Computed properties of HfZr5RuS (P1)

HfZr5RuS was modelled from Zr6RuO (P-1) by replacing O by S, then replacing 16.7% of the Zr by Hf in an ordered pattern.

r2SCAN: meta-GGA DFT (our DFT code), gave the structure
HSE06: hybrid DFT (our DFT code), at the r2SCAN geometry
PBEsol: plane-wave DFT (Quantum ESPRESSO), relaxed for itself
PET-OMat-S: machine-learned potential, relaxed for itself

Computing times, on virtual CPUs of a shared AMD EPYC server
Method | k-points | One run
r2SCAN (our DFT code) | 8×7×8 | 3.4 min on 4 CPUs
r2SCAN (GPAW) | 8×7×8 | not given
PBEsol (Quantum ESPRESSO) | 8×7×8 | not given
HSE06 (our DFT code) | 7×6×7 | 5.6 min on 8 CPUs
PET-OMat-S | n/a | under 1 s on 1 CPU
One run is the wall time to compute the 8-atom cell from scratch, at fixed geometry with those k-points, plus any analysis of its bands, orbitals and charges, which differs between methods.

The formation energy's elemental references include the S8 molecule. HSE06 tends to make a metal's bands too wide and its moments too large, so a GGA is often nearer to measurement. The density of states is a broadened average over interpolated bands, and can be 20% or more from the value at the Fermi level itself.

The crystal is triclinic (P1). Its primitive cell in POSCAR format:
HfZr5RuS
1.0
5.24 0.049 -0.0595
0.0868 5.921 -0.0526
2.3685 0.8046 5.3697
S Hf Zr Ru
1 1 5 1
Direct
0.4994 0.5001 0.4995
0.0681 0.6422 0.7767
0.9336 0.3579 0.2213
0.2468 0.1477 0.4979
0.7501 0.8511 0.5065
0.4131 0.7269 0.1356
0.5896 0.2773 0.8625
0.9994 0.9967 0

At 0 K, PET-OMat-S finds it unstable, with imaginary vibration in a supercell of 64 atoms (down to 30i cm⁻¹). Its r2SCAN energy of mixing from Zr6RuS and Hf6RuS in the P-1 structure is −7 meV/atom.

Property | r2SCAN | HSE06 | PBEsol | PET-OMat-S
Formation energy (eV/atom) | −0.526 | n/a | −0.489 | −0.456
Volume per atom (Å³) | 20.95 | n/a | 20.21 | 21.05
Bulk modulus (GPa) | n/a | n/a | n/a | 108
Density of states within 0.4 eV of E_F (states/eV per atom) | 0.65 | 0.48 | 0.75 | n/a

It has no band gap in r2SCAN, and the states at the Fermi level are mainly Zr d. It has none in HSE06 either.